Relaxed structures: Zr3Ir

Films of Zr3Ir were cut with (100) or (101) faces. Each has the bulk's composition, and bare surfaces. The in-plane lattice was held at the bulk's, and all atoms relaxed.

Zr3Ir (I-42m), relaxed in r2SCAN:
{"group": "I-42m", "cell": {"a": 10.768, "c": 5.725}, "sites": [["Ir", "8g", 0, 0.2923, 0.5], ["Zr", "8f", 0, 0.3541, 0], ["Zr", "8i", 0.0957, 0.0957, 0.7615], ["Zr", "8i", 0.2057, 0.2057, 0.2537]]}

Zr3Ir (I-42m), relaxed in PBEsol:
{"group": "I-42m", "cell": {"a": 10.672, "c": 5.644}, "sites": [["Ir", "8g", 0, 0.2921, 0.5], ["Zr", "8f", 0, 0.3545, 0], ["Zr", "8i", 0.0953, 0.0953, 0.7616], ["Zr", "8i", 0.2062, 0.2062, 0.2495]]}

The (100) surface of Zr3Ir (I-42m), 13.3 Å film, relaxed in r2SCAN:
40
Lattice="10.7682 0 0 0 5.7248 0 0 0 25.7062" pbc="T T F"
Zr 4.184 1.217 6.667
Zr 6.585 4.507 6.667
Ir 8.5 0.094 7.605
Zr 1.589 2.86 7.571
Zr 9.18 2.864 7.571
Ir 2.268 5.631 7.605
Zr 6.404 1.647 8.461
Zr 4.364 4.077 8.461
Zr 0 0 8.949
Ir 0 2.862 9.65
Zr 3.176 1.369 9.68
Zr 7.592 4.356 9.68
Ir 5.384 0 10.647
Zr 8.556 1.489 10.651
Zr 2.212 4.236 10.651
Zr 5.384 2.862 11.285
Zr 1.003 1.346 11.817
Zr 9.765 4.378 11.817
Zr 3.809 0 12.853
Zr 6.959 0 12.853
Ir 3.139 2.862 12.853
Ir 7.629 2.862 12.853
Zr 9.765 1.346 13.889
Zr 1.003 4.378 13.889
Zr 5.384 2.862 14.421
Ir 5.384 0 15.059
Zr 2.212 1.489 15.055
Zr 8.556 4.236 15.055
Zr 7.592 1.369 16.026
Zr 3.176 4.356 16.026
Ir 0 2.862 16.057
Zr 0 0 16.758
Zr 4.364 1.647 17.246
Zr 6.404 4.077 17.246
Ir 2.268 0.094 18.101
Zr 1.589 2.864 18.136
Zr 9.18 2.86 18.136
Ir 8.5 5.631 18.101
Zr 6.585 1.217 19.039
Zr 4.184 4.507 19.039

The (100) surface of Zr3Ir (I-42m), 13.3 Å film, relaxed in PBEsol:
40
Lattice="10.6715 0 0 0 5.6437 0 0 0 25.7062" pbc="T T F"
Zr 4.179 1.217 6.74
Zr 6.493 4.427 6.74
Zr 1.58 2.811 7.595
Zr 9.092 2.832 7.595
Ir 8.409 0.107 7.651
Ir 2.263 5.537 7.651
Zr 6.345 1.626 8.524
Zr 4.327 4.017 8.524
Zr 0 0 8.948
Zr 3.134 1.367 9.721
Ir 0 2.822 9.665
Zr 7.537 4.277 9.721
Ir 5.336 0 10.669
Zr 8.493 1.446 10.666
Zr 2.179 4.198 10.666
Zr 5.336 2.822 11.308
Zr 0.985 1.326 11.826
Zr 9.686 4.317 11.826
Zr 3.772 0 12.853
Zr 6.9 0 12.853
Ir 3.106 2.822 12.853
Ir 7.566 2.822 12.853
Zr 9.686 1.326 13.88
Zr 0.985 4.317 13.88
Zr 5.336 2.822 14.398
Ir 5.336 0 15.037
Zr 2.179 1.446 15.04
Zr 8.493 4.198 15.04
Zr 7.537 1.367 15.985
Ir 0 2.822 16.041
Zr 3.134 4.277 15.985
Zr 0 0 16.759
Zr 4.327 1.626 17.182
Zr 6.345 4.017 17.182
Ir 2.263 0.107 18.055
Zr 1.58 2.832 18.111
Zr 9.092 2.811 18.111
Ir 8.409 5.537 18.055
Zr 6.493 1.217 18.967
Zr 4.179 4.427 18.967

The (101) surface of Zr3Ir (I-42m), 12.5 Å film, relaxed in r2SCAN:
40
Lattice="8.1345 -0.0047 0 -1.0025 8.0725 0 0 0 25.0512" pbc="T T F"
Ir 0.056 7.253 6.737
Zr 7.767 1.445 6.957
Zr 5.75 6.364 7.26
Zr 0.384 4.691 7.552
Zr 2.59 1.919 7.691
Zr 2.61 6.933 7.677
Zr 5.621 3.589 8.292
Ir 2.994 4.474 8.475
Zr 5.752 0.77 9.121
Zr -0.433 7.609 9.296
Zr 0.417 2.553 9.762
Ir 3.13 0.342 9.905
Ir 7.243 4.979 10.005
Zr 4.678 6.03 10.19
Zr 3.279 2.966 10.775
Zr 1.634 5.755 10.754
Ir 7.248 0.801 11.527
Zr 5.982 3.263 11.853
Zr 4.646 0.116 12.257
Zr 1.626 0.68 12.526
Zr 6.674 6.391 12.526
Zr 0.695 3.608 12.794
Zr 3.655 5.321 13.198
Ir 1.056 6.275 13.524
Zr 6.662 1.31 14.297
Zr 3.692 2.601 14.276
Zr 6.561 4.366 14.861
Ir 5.203 6.782 15.046
Ir 1.106 2.132 15.147
Zr 2.631 7.783 15.29
Zr -0.382 7.564 15.755
Zr 1.209 4.786 15.93
Ir 5.224 2.503 16.576
Zr 4.023 5.002 16.759
Zr 2.737 1.789 17.361
Zr 7.711 2.423 17.374
Zr 4.756 8.012 17.499
Zr 6.761 5.47 17.791
Zr 1.632 6.869 18.094
Ir -0.795 8.005 18.314

The (101) surface of Zr3Ir (I-42m), 12.5 Å film, relaxed in PBEsol:
40
Lattice="8.0562 -0.0001 0 -0.9883 7.9954 0 0 0 25.0512" pbc="T T F"
Ir 0.049 7.207 6.794
Zr 7.683 1.452 7.033
Zr 5.662 6.304 7.373
Zr 0.376 4.661 7.613
Zr 2.559 1.886 7.743
Zr 2.576 6.883 7.704
Zr 5.545 3.557 8.37
Ir 2.947 4.44 8.505
Zr 5.682 0.78 9.175
Zr -0.427 7.547 9.342
Zr 0.421 2.538 9.789
Ir 3.091 0.347 9.962
Ir 7.167 4.954 10.052
Zr 4.614 5.998 10.233
Zr 3.25 2.949 10.802
Zr 1.615 5.71 10.76
Ir 7.174 0.809 11.539
Zr 5.914 3.24 11.86
Zr 4.603 0.12 12.29
Zr 1.617 0.682 12.526
Zr 6.62 6.342 12.526
Zr 0.693 3.576 12.762
Zr 3.629 5.26 13.191
Ir 1.061 6.213 13.512
Zr 3.667 2.581 14.249
Zr 6.607 1.296 14.291
Zr 6.525 4.308 14.819
Ir 5.176 6.714 14.999
Ir 1.104 2.104 15.089
Zr 2.618 7.718 15.263
Zr -0.364 7.49 15.709
Zr 1.216 4.728 15.877
Ir 5.184 2.463 16.546
Zr 3.988 4.933 16.682
Zr 2.696 1.764 17.308
Zr 7.654 2.394 17.347
Zr 4.73 7.934 17.438
Zr 6.7 5.386 17.678
Zr 1.637 6.796 18.018
Ir -0.759 7.922 18.257
